Relaxed structures: Hf2Se

In Hf2Se, every Hf atom was replaced by Ti, Zr or Sn. Each began in the structure of Hf2Se, and the atoms and the lattice relaxed within its symmetry.

Hf2Se (P63/mmc), relaxed in WC (GPAW):
{"group": "P6_3/mmc", "cell": {"a": 3.407, "c": 12.189}, "sites": [["Hf", "4f", "1/3", "2/3", 0.0942], ["Se", "2b", 0, 0, 0.25]]}

Hf2Se (P63/mmc), relaxed in BEEF-vdW (VASP):
{"group": "P6_3/mmc", "cell": {"a": 3.442, "c": 12.337}, "sites": [["Hf", "4f", "1/3", "2/3", 0.0935], ["Se", "2b", 0, 0, 0.25]]}

Hf2Se (P63/mmc), relaxed in LAK (VASP):
{"group": "P6_3/mmc", "cell": {"a": 3.474, "c": 12.312}, "sites": [["Hf", "4f", "1/3", "2/3", 0.0939], ["Se", "2b", 0, 0, 0.25]]}

Ti2Se (P63/mmc), relaxed in WC (GPAW):
{"group": "P6_3/mmc", "cell": {"a": 3.238, "c": 11.243}, "sites": [["Se", "2b", 0, 0, 0.25], ["Ti", "4f", "1/3", "2/3", 0.0927]]}

Ti2Se (P63/mmc), relaxed in LAK (VASP):
{"group": "P6_3/mmc", "cell": {"a": 3.317, "c": 11.407}, "sites": [["Se", "2b", 0, 0, 0.25], ["Ti", "4f", "1/3", "2/3", 0.0931]]}

Zr2Se (P63/mmc), relaxed in WC (GPAW):
{"group": "P6_3/mmc", "cell": {"a": 3.457, "c": 12.263}, "sites": [["Se", "2b", 0, 0, 0.25], ["Zr", "4f", "1/3", "2/3", 0.0965]]}

Zr2Se (P63/mmc), relaxed in LAK (VASP):
{"group": "P6_3/mmc", "cell": {"a": 3.556, "c": 12.491}, "sites": [["Se", "2b", 0, 0, 0.25], ["Zr", "4f", "1/3", "2/3", 0.0963]]}

Sn2Se (P63/mmc), unstable to distortion according to a learned potential, relaxed in WC (GPAW):
{"group": "P6_3/mmc", "cell": {"a": 3.67, "c": 13.156}, "sites": [["Se", "2b", 0, 0, 0.25], ["Sn", "4f", "1/3", "2/3", 0.0972]]}

Sn2Se (P63/mmc), unstable to distortion according to a learned potential, relaxed in BEEF-vdW (VASP):
{"group": "P6_3/mmc", "cell": {"a": 3.789, "c": 13.577}, "sites": [["Se", "2b", 0, 0, 0.25], ["Sn", "4f", "1/3", "2/3", 0.0992]]}

Sn2Se (P63/mmc), unstable to distortion according to a learned potential, relaxed in LAK (VASP):
{"group": "P6_3/mmc", "cell": {"a": 3.824, "c": 13.802}, "sites": [["Se", "2b", 0, 0, 0.25], ["Sn", "4f", "1/3", "2/3", 0.1026]]}

Sn2Se (P63/mmc), unstable to distortion according to a learned potential, relaxed in HISS (our DFT code):
{"group": "P6_3/mmc", "cell": {"a": 3.664, "c": 13.474}, "sites": [["Se", "2b", 0, 0, 0.25], ["Sn", "4f", "1/3", "2/3", 0.1006]]}

Ti2Se (P63/mmc), held on the lattice of Hf2Se, relaxed in WC (GPAW):
{"group": "P6_3/mmc", "cell": {"a": 3.407, "c": 12.189}, "sites": [["Se", "2b", 0, 0, 0.25], ["Ti", "4f", "1/3", "2/3", 0.0936]]}

Ti2Se (P63/mmc), held on the lattice of Hf2Se, relaxed in LAK (VASP):
{"group": "P6_3/mmc", "cell": {"a": 3.474, "c": 12.313}, "sites": [["Se", "2b", 0, 0, 0.25], ["Ti", "4f", "1/3", "2/3", 0.0923]]}
